WTiSi2 (R-3m)

The starting structure is that of TaC (Fm-3m), with C replaced by Si and Ta replaced by equal parts of Ti and W in one ordered arrangement.

PBEsol: plane-wave DFT (GPAW), gave the structure
PET-OMat-S: machine-learned potential, relaxed for itself
r2SCAN: meta-GGA DFT (VASP), at the PBEsol geometry
LDA: plane-wave DFT (VASP), relaxed for itself

Computing times, on virtual CPUs of a shared server
Method | k-points | One run
PBEsol (GPAW) | 13×13×13 | 1.9 min on 6 CPUs
LDA (VASP) | 13×13×13 | not given
r2SCAN (VASP) | 13×13×13 | not given
PET-OMat-S | n/a | under 1 s on 1 CPU
One run is the wall time to compute the 4-atom cell from scratch, at fixed geometry with those k-points, plus any analysis of its bands, orbitals and charges, which differs between methods.

A machine-learned potential finds that this structure, once disturbed, distorts and gains at least 352 meV per atom. The density of states is a broadened average over interpolated bands, and can be 20% or more from the value at the Fermi level itself. The Fermi velocity is from interpolated bands, which at times puts it 10 to 20% too low.

data_WTiSi2
_symmetry_space_group_name_H-M 'R-3m'
_symmetry_Int_Tables_number 166
_cell_length_a 3.501
_cell_length_b 3.501
_cell_length_c 17.731
_cell_angle_alpha 90
_cell_angle_beta 90
_cell_angle_gamma 120
loop_
_atom_site_label
_atom_site_fract_x
_atom_site_fract_y
_atom_site_fract_z
Si1 0 0 0.2507
Ti1 0 0 0.5
W1 0 0 0

Formation energy (eV/atom): PBEsol gives −0.029, PET-OMat-S gives 0.002
Volume per atom (Å³): PBEsol gives 15.68, PET-OMat-S gives 16.11, LDA gives 15.35
Bulk modulus (GPa): PET-OMat-S gives 136
Density of states at E_F (states/eV per atom): PBEsol gives 0.57, r2SCAN gives 0.46, LDA gives 0.58
Mean Fermi velocity (10⁵ m/s): PBEsol gives 3.9, r2SCAN gives 4.6, LDA gives 4.0

It has no band gap in PBEsol, and the states at the Fermi level are mainly Ti d and W d.

At 0 K, PET-OMat-S finds it unstable, with imaginary vibration in a supercell of 32 atoms (down to 94i cm⁻¹).